Relaxed structures: Ru3Fe3S8

In Ru3Fe3S8, every Ru atom was replaced by Ta or Bi. Each began in the structure of Ru3Fe3S8, and the atoms and the lattice relaxed within its symmetry.

Ta3Fe3S8 (R-3m), held on the lattice of Ru3Fe3S8, spin-polarized, relaxed in PBE (VASP) (doubtful):
{"group": "R-3m", "cell": {"a": 6.869, "c": 16.604}, "sites": [["Fe", "3b", 0, 0, 0.5], ["Fe", "6c", 0, 0, 0.118], ["S", "6c", 0, 0, 0.2463], ["S", "18h", 0.0123, 0.5062, 0.2448], ["Ta", "9e", 0, 0.5, 0]]}
